Relaxed structures: InAs

In InAs, a fraction x of the As atoms was replaced by Sb. Every composition used one cell of 8 atoms with 4 of these sites, and the atoms and the lattice relaxed.

InAs (F-43m), relaxed in PBE+D3(BJ) (CP2K):
{"group": "F-43m", "cell": {"a": 6.137}, "sites": [["As", "4a", 0, 0, 0], ["In", "4d", 0.25, 0.25, 0.75]]}

In4SbAs3 (P-43m), relaxed in PBEsol (VASP):
{"group": "P-43m", "cell": {"a": 6.202}, "sites": [["As", "3c", 0, 0.5, 0.5], ["In", "4e", 0.2582, 0.2582, 0.7418], ["Sb", "1a", 0, 0, 0]]}

In4SbAs3 (P-43m), relaxed in PBE+D3(BJ) (CP2K):
{"group": "P-43m", "cell": {"a": 6.247}, "sites": [["As", "3c", 0, 0.5, 0.5], ["In", "4e", 0.2579, 0.2579, 0.7421], ["Sb", "1a", 0, 0, 0]]}

In2SbAs (P-4m2), relaxed in PBEsol (VASP):
{"group": "P-4m2", "cell": {"a": 4.457, "c": 6.321}, "sites": [["As", "1c", 0.5, 0.5, 0.5], ["In", "2g", 0, 0.5, 0.2667], ["Sb", "1a", 0, 0, 0]]}

In2SbAs (P-4m2), relaxed in PBE+D3(BJ) (CP2K):
{"group": "P-4m2", "cell": {"a": 4.49, "c": 6.364}, "sites": [["As", "1c", 0.5, 0.5, 0.5], ["In", "2g", 0, 0.5, 0.2664], ["Sb", "1a", 0, 0, 0]]}

In4Sb3As (P-43m), relaxed in PBEsol (VASP):
{"group": "P-43m", "cell": {"a": 6.417}, "sites": [["As", "1b", 0.5, 0.5, 0.5], ["In", "4e", 0.2586, 0.2586, 0.2586], ["Sb", "3d", 0, 0, 0.5]]}

In4Sb3As (P-43m), relaxed in PBE+D3(BJ) (CP2K):
{"group": "P-43m", "cell": {"a": 6.461}, "sites": [["As", "1b", 0.5, 0.5, 0.5], ["In", "4e", 0.2588, 0.2588, 0.2588], ["Sb", "3d", 0, 0, 0.5]]}

InSb (F-43m), relaxed in PBE+D3(BJ) (CP2K):
{"group": "F-43m", "cell": {"a": 6.567}, "sites": [["In", "4d", 0.25, 0.25, 0.75], ["Sb", "4a", 0, 0, 0]]}
